Relaxed structures: Ta2PdSe6

Sheets with different numbers of layers were taken from layered Ta2PdSe6, stacked as in the bulk. Each sheet stands free in vacuum, and its atoms and in-plane lattice relaxed.

A sheet of Ta2PdSe6 (C2/m), 1 layer, relaxed in r2SCAN+D3(BJ) (VASP):
9
Lattice="9.6622 -0.0049 0 -0.59 3.3296 0 0 0 16.8807" pbc="T T F"
Se 1.49 0.264 6.503
Se 4.556 0.807 7.069
Se 7.065 2.969 7.074
Ta 2.499 2.16 7.981
Pd 0 0 8.44
Ta 6.573 1.165 8.9
Se 2.007 0.356 9.807
Se 4.516 2.517 9.812
Se 7.582 3.061 10.378

A sheet of Ta2PdSe6 (C2/m), 2 layers, relaxed in r2SCAN+D3(BJ) (VASP):
18
Lattice="9.6753 -0.0017 0 -0.5897 3.328 0 0 0 23.1048" pbc="T T F"
Se 1.491 0.264 6.51
Se 4.559 0.808 7.063
Se 7.085 2.972 7.063
Ta 2.504 2.16 7.983
Pd 0 0 8.446
Ta 6.577 1.165 8.882
Se 2.014 0.357 9.809
Se 4.525 2.518 9.806
Se 7.574 3.058 10.362
Se 0.186 1.749 12.743
Se 6.336 1.123 13.296
Se 3.234 2.289 13.299
Ta 1.773 0.314 14.223
Pd 8.349 1.479 14.658
Ta 5.256 2.648 15.122
Se 3.79 0.672 16.041
Se 0.675 1.836 16.042
Se 6.859 1.215 16.595
